Computed properties of La4Te3S5 (P2)

This crystal was modelled from LaSe2 (P21/c) by replacing 62.5% of the Se by S in an ordered pattern, then replacing Se by Te.

How was it computed?
Structure relaxed by r2SCAN in the program VASP. Also run on that structure: the hybrid HSE06 (VASP). Relaxed separately: PBEsol (VASP) and the machine-learned potential PET-OMAD-S.

Computing times, on virtual CPUs of a shared Intel Xeon server
Method | k-points | One run
r2SCAN (VASP) | 4×7×4 | 13 min on 16 CPUs
PBEsol (VASP) | 4×7×4 | 4.3 min on 6 CPUs
HSE06 (VASP) | 2×4×2 | 10 min on 16 CPUs
PET-OMAD-S | n/a | under 1 s on 1 CPU
One run is the wall time to compute the 12-atom cell from scratch, at fixed geometry with those k-points, plus any analysis of its bands, orbitals and charges, which differs between methods.

Spin-orbit coupling is left out of the properties listed below, though the crystal holds Te. The formation energy's elemental references include the S8 molecule. The density of states is a broadened average over interpolated bands, and can be 20% or more from the value at the Fermi level itself.

What does the calculation predict?
Property | r2SCAN | HSE06 | PBEsol | PET-OMAD-S
Band gap (eV) | 0.02 | 0.23 | 0.00 | n/a
Formation energy (eV/atom) | −1.909 | n/a | −1.692 | −1.519
Volume per atom (Å³) | 26.68 | n/a | 25.31 | 25.98
Density of states within 0.4 eV of E_F (states/eV per atom) | n/a | n/a | 0.09 | n/a

What is known of its stability?
At 0 K, PET-OMAD-S finds almost no stiffness against one strain.

Where are the atoms?
The crystal is monoclinic (P2). Its primitive cell in POSCAR format:
La4Te3S5
1.0
8.699 0.0001 0.0152
0 4.2902 -0.0047
-0.015 -0.0094 8.5799
S Te La
5 3 4
Direct
0.133 0.7375 0.1202
0.8645 0.25 0.875
0.133 0.7625 0.6298
0.5013 0.3768 0.6256
0.5013 0.1232 0.1244
0.8689 0.25 0.375
0.5044 0.75 0.375
0.4891 0.75 0.875
0.2298 0.25 0.375
0.7864 0.7692 0.6408
0.7864 0.7308 0.1092
0.2019 0.25 0.875